Relaxed structures: MoCrTe4

One point defect at a time was put into MoCrTe4: Cr vacancy; Te vacancy (next to 3 Cr). The perfect cell has 24 atoms. Its lattice was held, and the atoms relaxed.

A neutral Cr vacancy in MoCrTe4 (P-6m2), 24-atom cell, spin-polarized, relaxed in rev-vdW-DF2 (VASP):
{"group": "P-6m2", "cell": {"a": 7.173, "c": 13.684}, "sites": [["Cr", "3k", 0.0237, 0.5119, 0.5], ["Mo", "1c", "1/3", "2/3", 0], ["Mo", "3j", 0.3329, 0.1665, 0], ["Te", "2g", 0, 0, 0.1317], ["Te", "2h", "1/3", "2/3", 0.3682], ["Te", "6n", 0.3486, 0.1743, 0.382], ["Te", "6n", 0.5001, 0.0002, 0.1312]]}

A neutral Te vacancy (next to 3 Cr) in MoCrTe4 (P-6m2), 24-atom cell, spin-polarized, relaxed in rev-vdW-DF2 (VASP):
{"group": "P-6m2", "cell": {"a": 7.173, "c": 13.684}, "sites": [["Cr", "1f", "2/3", "1/3", 0.5], ["Cr", "3k", 0.2068, 0.4135, 0.5], ["Mo", "1a", 0, 0, 0], ["Mo", "3j", 0.0012, 0.5006, 0], ["Te", "1b", 0, 0, 0.5], ["Te", "2i", "2/3", "1/3", 0.1302], ["Te", "6n", 0.1663, 0.3326, 0.1313], ["Te", "6n", 0.5037, 0.0074, 0.3686]]}
